Sc5InN6 (C2/m)

Sc5InN6 was modelled from Sc5AlN6 (C2/m; itself made from ScN by substitution) by replacing Al by In.

The geometry is from PBE (VASP, 520 eV cutoff) under symmetry constraints. Values from the machine-learned potential PET-MAD-S 1.6+D3(BJ) follow a separate relaxation.

Computing times, on virtual CPUs of a shared server
Method | k-points | One run
PBE (VASP) | 9×9×5 | 4.9 min on 8 CPUs
PET-MAD-S 1.6+D3(BJ) | n/a | under 1 s on 1 CPU
One run is the wall time to compute the 12-atom cell from scratch, at fixed geometry with those k-points, plus any analysis of its bands, orbitals and charges, which differs between methods.

The crystal is monoclinic, C2/m (No. 12), with a = 16.679 Å, b = 3.224 Å, c = 5.574 Å, β = 109.3°. Its sites are N 4i (0.2512, 0, 0.749), 4i (0.9126, 0, 0.086), 4i (0.4148, 0, 0.571); In 2b (0, 1/2, 0); Sc 4i (0.1674, 0, 0.335), 4i (0.3330, 0, 0.166), 2c (0, 0, 1/2). Sc has 6 N at 2.22 to 2.29 Å; In has 6 N at 2.33 to 2.35 Å.

At 0 K, PET-MAD-S 1.6+D3(BJ) finds no imaginary vibration in a supercell of 24 atoms.

Band gap (eV): PBE gives 0.65
Formation energy (eV/atom): PBE gives −1.521, PET-MAD-S 1.6+D3(BJ) gives −1.924
Volume per atom (Å³): PBE gives 11.79, PET-MAD-S 1.6+D3(BJ) gives 11.36
Bulk modulus (GPa): PET-MAD-S 1.6+D3(BJ) gives 199
Harmonic-mean electron mass (m_e): PBE gives 0.420
Harmonic-mean hole mass (m_e): PBE gives 0.51

In PBE the gap is indirect; the valence edge is mainly N p; the conduction edge is mainly Sc d.